Relaxed structures: HfPtNi4

One point defect at a time was put into HfPtNi4: Ni vacancy; Hf-on-Ni antisite; Hf vacancy. The perfect cell has 24 atoms. Its lattice was held, and the atoms relaxed.

A neutral Ni vacancy in HfPtNi4 (F-43m), 24-atom cell, relaxed in r2SCAN:
{"group": "R3m", "cell": {"a": 9.473, "c": 11.602}, "sites": [["Hf", "3a", 0, 0, 0.0005], ["Hf", "9b", 0.0001, 0.5, 0.9999], ["Ni", "9b", 0.0003, 0.5001, 0.376], ["Ni", "9b", 0.0821, 0.1641, 0.5371], ["Ni", "9b", 0.1668, 0.0834, 0.2124], ["Ni", "18c", 0.0013, 0.2511, 0.8751], ["Pt", "3a", 0, 0, 0.7499], ["Pt", "9b", 0.1678, 0.3356, 0.0823]]}

A neutral Ni vacancy in HfPtNi4 (F-43m), 24-atom cell, relaxed in PBEsol:
{"group": "R3m", "cell": {"a": 9.439, "c": 11.561}, "sites": [["Hf", "3a", 0, 0, 0.0007], ["Hf", "9b", 0, 0.5, 0.9998], ["Ni", "9b", 0.0005, 0.5003, 0.376], ["Ni", "9b", 0.082, 0.1641, 0.5361], ["Ni", "9b", 0.1666, 0.0833, 0.2131], ["Ni", "18c", 0.0012, 0.251, 0.8752], ["Pt", "3a", 0, 0, 0.7497], ["Pt", "9b", 0.1673, 0.3347, 0.0826]]}

A neutral Hf-on-Ni antisite in HfPtNi4 (F-43m), 24-atom cell, relaxed in r2SCAN:
{"group": "R3m", "cell": {"a": 9.473, "c": 11.602}, "sites": [["Hf", "3a", 0, 0, 0.3778], ["Hf", "3a", 0, 0, 0.998], ["Hf", "9b", 0.1762, 0.3524, 0.3313], ["Ni", "9b", 0.0855, 0.1711, 0.5456], ["Ni", "9b", 0.1691, 0.3383, 0.7093], ["Ni", "9b", 0.1702, 0.0851, 0.2064], ["Ni", "18c", 0.0014, 0.25, 0.8744], ["Pt", "3a", 0, 0, 0.7512], ["Pt", "9b", 0.0011, 0.5005, 0.7496]]}

A neutral Hf-on-Ni antisite in HfPtNi4 (F-43m), 24-atom cell, relaxed in PBEsol:
{"group": "R3m", "cell": {"a": 9.439, "c": 11.561}, "sites": [["Hf", "3a", 0, 0, 0.3778], ["Hf", "3a", 0, 0, 0.998], ["Hf", "9b", 0.176, 0.3519, 0.3314], ["Ni", "9b", 0.0854, 0.1708, 0.5459], ["Ni", "9b", 0.1692, 0.3384, 0.7092], ["Ni", "9b", 0.17, 0.085, 0.2063], ["Ni", "18c", 0.0013, 0.25, 0.8743], ["Pt", "3a", 0, 0, 0.7513], ["Pt", "9b", 0.0012, 0.5006, 0.7497]]}

A neutral Hf vacancy in HfPtNi4 (F-43m), 24-atom cell, relaxed in r2SCAN:
{"group": "P-43m", "cell": {"a": 6.698}, "sites": [["Hf", "3c", 0, 0.5, 0.5], ["Ni", "4e", 0.3749, 0.3749, 0.6251], ["Ni", "12i", 0.123, 0.123, 0.6259], ["Pt", "4e", 0.2507, 0.2507, 0.2507]]}

A neutral Hf vacancy in HfPtNi4 (F-43m), 24-atom cell, relaxed in PBEsol:
{"group": "P-43m", "cell": {"a": 6.675}, "sites": [["Hf", "3c", 0, 0.5, 0.5], ["Ni", "4e", 0.3749, 0.3749, 0.6251], ["Ni", "12i", 0.1232, 0.1232, 0.6261], ["Pt", "4e", 0.2506, 0.2506, 0.2506]]}
